Relaxed structures: PbTiO3

A uniaxial stress strained PbTiO3 along [001]. Positive strain is tensile. The atoms and the rest of the lattice relaxed, so that the only stress is the imposed one.

PbTiO3 (P4mm), -1% uniaxial strain along [001], relaxed in PBEsol (GPAW):
{"group": "P4mm", "cell": {"a": 3.884, "c": 4.164}, "sites": [["O", "1b", 0.5, 0.5, 0.0041], ["O", "2c", 0, 0.5, 0.4959], ["Pb", "1a", 0, 0, 0.1172], ["Ti", "1b", 0.5, 0.5, 0.5772]]}

PbTiO3 (P4mm), -0.5% uniaxial strain along [001], relaxed in PBEsol (GPAW):
{"group": "P4mm", "cell": {"a": 3.88, "c": 4.185}, "sites": [["O", "1b", 0.5, 0.5, 0.0026], ["O", "2c", 0, 0.5, 0.4952], ["Pb", "1a", 0, 0, 0.1188], ["Ti", "1b", 0.5, 0.5, 0.5784]]}

PbTiO3 (P4mm), +0.5% uniaxial strain along [001], relaxed in PBEsol (GPAW):
{"group": "P4mm", "cell": {"a": 3.871, "c": 4.227}, "sites": [["O", "1b", 0.5, 0.5, 0.9997], ["O", "2c", 0, 0.5, 0.4939], ["Pb", "1a", 0, 0, 0.122], ["Ti", "1b", 0.5, 0.5, 0.5807]]}

PbTiO3 (P4mm), +1% uniaxial strain along [001], relaxed in PBEsol (GPAW):
{"group": "P4mm", "cell": {"a": 3.867, "c": 4.248}, "sites": [["O", "1b", 0.5, 0.5, 0.9982], ["O", "2c", 0, 0.5, 0.4933], ["Pb", "1a", 0, 0, 0.1236], ["Ti", "1b", 0.5, 0.5, 0.5818]]}
